Crystal record: MnNiCl2Br2 (C2/m)

The starting structure is that of NiBr2 (R-3m), with half of the Ni replaced by Mn and half of the Br replaced by Cl in one ordered arrangement.

Method
We optimised the atoms and lattice with plane-wave rVV10 in the DFT code, keeping the symmetry. We then ran r2SCAN+rVV10 on the result.

Computing times, on virtual CPUs of a shared Intel Xeon (Granite Rapids) server
Method | k-points | One run
rVV10 | 7×7×4 | 65 s on 6 CPUs
r2SCAN+rVV10 | 7×7×4 | 3.6 min on 2 CPUs
One run is the wall time to compute the 6-atom cell from scratch, at fixed geometry with those k-points, plus any analysis of its bands, orbitals and charges, which differs between methods.

The formation energy's elemental references include the Br2 molecule and antiferromagnetic fcc Mn. Bulk MnNiCl2Br2 was computed with parallel spins. At its relaxed geometry under rVV10, the lower of two antiparallel starts ends within 15 meV per magnetic atom, so the true order is left open. The geometry comes from the rVV10 functional, which tends to make lattice constants too large, by up to about 3%.

Structure
The crystal is monoclinic (C2/m). Its primitive cell in POSCAR format:
MnNiCl2Br2
1.0
6.1044 -1.8392 0.0272
6.1044 1.8392 0.0272
-0.9275 0 6.3145
Cl Mn Ni Br
2 1 1 2
Direct
0.3915 0.3915 0.1272
0.6085 0.6085 0.8728
0.5 0.5 0.5
0 0 0
0.1292 0.1292 0.3546
0.8708 0.8708 0.6454

Stability
At 0 K, rVV10 finds no imaginary vibration at the zone centre.

Properties
Band gap (eV): rVV10 gives 0.18, r2SCAN+rVV10 gives 1.19
Formation energy (eV/atom): rVV10 gives −0.906
Spin moment per atom (μB): rVV10 gives 1.17, r2SCAN+rVV10 gives 1.17
Volume per atom (Å³): rVV10 gives 23.65
Bulk modulus (GPa): rVV10 gives 26
Shear modulus (GPa): rVV10 gives 12

The rVV10 gap is so narrow that the bands may be crossed or inverted.